BiIn3Se2Te4 (Cm)

This crystal was derived from BiSb3Se2Te4 (R3m; itself made from BiSb3Te6 by substitution) by replacing Sb by In.

The geometry is from PBE+D3(BJ) (VASP, 450 eV cutoff) under symmetry constraints.

Computing times, on virtual CPUs of a shared server
Method | k-points | Work | Runs | Total CPU time
PBE+D3(BJ) (VASP) | 9×9×2 | 5 cells of 10 atoms, relaxed | 61 | 4.3 h
r2SCAN+rVV10 (VASP) | 9×9×2 | 5 cells of 10 atoms, fixed geometry | 7 | 11 h
This crystal was computed as one of a series. A total includes any relaxation, mostly from another method's geometry, and further runs for band edges, spin states, other properties or references, whose cells and meshes can differ.

The relaxed crystal lies within 0.1 Å of the higher symmetry R3m. In a test of crystals so near a higher symmetry, about one in twenty had stopped over 1 meV per atom short of its minimum.

The crystal is monoclinic (Cm). Its primitive cell in POSCAR format:
BiIn3Se2Te4
1.0
2.1012 3.6386 0.0025
4.2018 0.0004 0.0025
-2.1133 -1.2201 -19.041
Se In Te Bi
2 3 4 1
Direct
0.3939 0.3939 0.179
0.494 0.494 0.487
0.7048 0.7048 0.1123
0.3025 0.3025 0.9066
0.7985 0.7985 0.3964
0.6081 0.6081 0.8241
0.1048 0.1048 0.3163
0.8934 0.8934 0.6829
0.0052 0.0052 0.0079
0.1949 0.1949 0.5875

Formation energy (eV/atom): PBE+D3(BJ) gives −0.306
Volume per atom (Å³): PBE+D3(BJ) gives 29.11

It has no band gap in PBE+D3(BJ), and the states at the Fermi level are mainly Te p and Se p.